Relaxed structures: CuIn2

In CuIn2, every Cu atom was replaced by Co, Ni, Ag or Au. Each began in the structure of CuIn2, and the atoms and the lattice relaxed within its symmetry.

CuIn2 (I4/mmm), unstable to distortion according to a learned potential, relaxed in PBE (VASP):
{"group": "I4/mmm", "cell": {"a": 3.183, "c": 12.514}, "sites": [["Cu", "2a", 0, 0, 0], ["In", "4e", 0, 0, 0.3573]]}

AgIn2 (I4/mmm), unstable to distortion according to a learned potential, relaxed in PBE (VASP):
{"group": "I4/mmm", "cell": {"a": 3.299, "c": 13.014}, "sites": [["Ag", "2a", 0, 0, 0], ["In", "4e", 0, 0, 0.3475]]}

AuIn2 (I4/mmm), unstable to distortion according to a learned potential, relaxed in PBE (VASP):
{"group": "I4/mmm", "cell": {"a": 3.35, "c": 12.731}, "sites": [["Au", "2a", 0, 0, 0], ["In", "4e", 0, 0, 0.3515]]}

AuIn2 (I4/mmm), held on the lattice of CuIn2, relaxed in PBE (VASP):
{"group": "I4/mmm", "cell": {"a": 3.184, "c": 12.514}, "sites": [["Au", "2a", 0, 0, 0], ["In", "4e", 0, 0, 0.3465]]}
